Crystal record: Lu2ScGa9 (P-3m1)

Lu2ScGa9 was derived from Lu2ScIn9 (P-3m1; itself made from LuIn3 by substitution) by replacing In by Ga.

The geometry is from PBE (VASP, 500 eV cutoff) under symmetry constraints. Values from the machine-learned potential PET-MAD-S 1.6 follow a separate relaxation.

Computing times, on virtual CPUs of a shared server
Method | k-points | One run
PBE (VASP) | 7×7×5 | 3.2 min on 4 CPUs
PET-MAD-S 1.6 | n/a | under 1 s on 1 CPU
One run is the wall time to compute the 12-atom cell from scratch, at fixed geometry with those k-points, plus any analysis of its bands, orbitals and charges, which differs between methods.

The density of states is a broadened average over interpolated bands, and can be 20% or more from the value at the Fermi level itself. The orbitals' densities at the program's own Fermi level add up to more than the PBE density of states. Two such values in three are over 10% too low, and some by half.

Trigonal, P-3m1 (No. 164), with a = 5.947 Å, c = 7.216 Å
Sc 1a (0, 0, 0)
Ga 6i (0.1650, 0.3299, 0.328), 3e (0, 1/2, 0)
Lu 2d (2/3, 1/3, 0.338)

At 0 K, PET-MAD-S 1.6 finds no imaginary vibration in a supercell of 48 atoms.

Method | Formation energy (eV/atom) | Volume per atom (Å³) | Bulk modulus (GPa) | Density of states within 0.4 eV of E_F (states/eV per atom)
PBE | −0.474 | 18.42 | n/a | 0.40
PET-MAD-S 1.6 | −0.520 | 17.63 | 73 | n/a

It has no band gap in PBE.